Sr2PtCo3As4 (Cm)

Sr2PtCo3As4 was modelled from Sr2PtNi3As4 (Cm; itself made from SrNi2As2 by substitution) by replacing Ni by Co.

Method
We optimised the atoms and lattice with plane-wave PBE in VASP, keeping the symmetry. For comparison we relaxed it with the machine-learned potential MACE-MPA-0.

Computing times, on virtual CPUs of a shared server
Method | k-points | One run
PBE (VASP) | 8×8×4 | 5.5 min on 16 CPUs
MACE-MPA-0 | n/a | under 1 s on 1 CPU
One run is the wall time to compute the 10-atom cell from scratch, at fixed geometry with those k-points, plus any analysis of its bands, orbitals and charges, which differs between methods.

The density of states is a broadened average over interpolated bands, and can be 20% or more from the value at the Fermi level itself. The spins were started parallel, and another order may lie lower.

Properties
Formation energy (eV/atom): PBE gives −0.612, MACE-MPA-0 gives −0.618
Spin moment per atom (μB): PBE gives 0.25
Volume per atom (Å³): PBE gives 19.13, MACE-MPA-0 gives 19.02
Bulk modulus (GPa): MACE-MPA-0 gives 74
Density of states at E_F (states/eV per atom): PBE gives 0.59

It has no band gap in PBE, and the states at the Fermi level are mainly Co d.

Stability
At 0 K, MACE-MPA-0 finds no imaginary vibration in a supercell of 80 atoms.

Structure
The crystal is monoclinic (Cm). Its primitive cell in extended XYZ format, in Å:
10
Lattice="6.1435 -2.0277 0.1137 6.1435 2.0277 0.1137 -2.8182 0 7.6257" pbc="T T T"
Co 0.534 0 6.699
Co 8.849 0 1.141
Co 7.469 0 4.919
As 6.901 0 2.572
As 3.948 0 1.29
As 5.622 0 6.418
As 2.437 0 5.413
Sr -2.784 0 7.615
Sr 10.857 0 4.061
Pt 2.101 0 2.951